Relaxed structures: Ir2Ni

In Ir2Ni, every Ir atom was replaced by Cu, Ru or Pt. Each began in the structure of Ir2Ni, and the atoms and the lattice relaxed within its symmetry.

Ir2Ni (Cmcm), relaxed in r2SCAN:
{"group": "Cmcm", "cell": {"a": 3.698, "b": 11.361, "c": 3.737}, "sites": [["Ir", "4c", 0, 0.0829, 0.75], ["Ir", "4c", 0, 0.2525, 0.25], ["Ni", "4c", 0, 0.4189, 0.75]]}

Ir2Ni (Cmcm), relaxed in HSE06:
{"group": "Cmcm", "cell": {"a": 3.647, "b": 11.363, "c": 3.739}, "sites": [["Ir", "4c", 0, 0.2495, 0.25], ["Ir", "4c", 0, 0.416, 0.75], ["Ni", "4c", 0, 0.08, 0.75]]}

Cu2Ni (Cmcm), relaxed in PBEsol:
{"group": "Cmcm", "cell": {"a": 3.542, "b": 10.471, "c": 3.537}, "sites": [["Cu", "4c", 0, 0.2504, 0.25], ["Cu", "4c", 0, 0.4173, 0.75], ["Ni", "4c", 0, 0.0815, 0.75]]}

Cu2Ni (Cmcm), relaxed in r2SCAN:
{"group": "Cmcm", "cell": {"a": 3.556, "b": 10.489, "c": 3.549}, "sites": [["Cu", "4c", 0, 0.2504, 0.25], ["Cu", "4c", 0, 0.4173, 0.75], ["Ni", "4c", 0, 0.0814, 0.75]]}

Ru2Ni (Cmcm), relaxed in PBEsol:
{"group": "Cmcm", "cell": {"a": 3.669, "b": 11.128, "c": 3.656}, "sites": [["Ni", "4c", 0, 0.0834, 0.75], ["Ru", "4c", 0, 0.2455, 0.25], ["Ru", "4c", 0, 0.4168, 0.75]]}

Ru2Ni (Cmcm), relaxed in r2SCAN:
{"group": "Cmcm", "cell": {"a": 3.682, "b": 11.183, "c": 3.668}, "sites": [["Ni", "4c", 0, 0.0832, 0.75], ["Ru", "4c", 0, 0.2452, 0.25], ["Ru", "4c", 0, 0.4167, 0.75]]}

Ru2Ni (Cmcm), relaxed in HSE06:
{"group": "Cmcm", "cell": {"a": 3.652, "b": 11.18, "c": 3.639}, "sites": [["Ni", "4c", 0, 0.0836, 0.75], ["Ru", "4c", 0, 0.2448, 0.25], ["Ru", "4c", 0, 0.4162, 0.75]]}

Pt2Ni (Cmcm), spin-polarized, relaxed in PBEsol:
{"group": "Cmcm", "cell": {"a": 3.733, "b": 11.435, "c": 3.837}, "sites": [["Ni", "4c", 0, 0.4186, 0.75], ["Pt", "4c", 0, 0.0787, 0.75], ["Pt", "4c", 0, 0.2464, 0.25]]}

Pt2Ni (Cmcm), spin-polarized, relaxed in r2SCAN:
{"group": "Cmcm", "cell": {"a": 3.722, "b": 11.616, "c": 3.873}, "sites": [["Ni", "4c", 0, 0.4183, 0.75], ["Pt", "4c", 0, 0.0782, 0.75], ["Pt", "4c", 0, 0.2432, 0.25]]}

Pt2Ni (Cmcm), held on the lattice of Ir2Ni, spin-polarized, relaxed in PBEsol:
{"group": "Cmcm", "cell": {"a": 3.691, "b": 11.308, "c": 3.722}, "sites": [["Ni", "4c", 0, 0.4191, 0.75], ["Pt", "4c", 0, 0.079, 0.75], ["Pt", "4c", 0, 0.2475, 0.25]]}

Pt2Ni (Cmcm), held on the lattice of Ir2Ni, spin-polarized, relaxed in r2SCAN:
{"group": "Cmcm", "cell": {"a": 3.698, "b": 11.361, "c": 3.738}, "sites": [["Ni", "4c", 0, 0.419, 0.75], ["Pt", "4c", 0, 0.0787, 0.75], ["Pt", "4c", 0, 0.2457, 0.25]]}
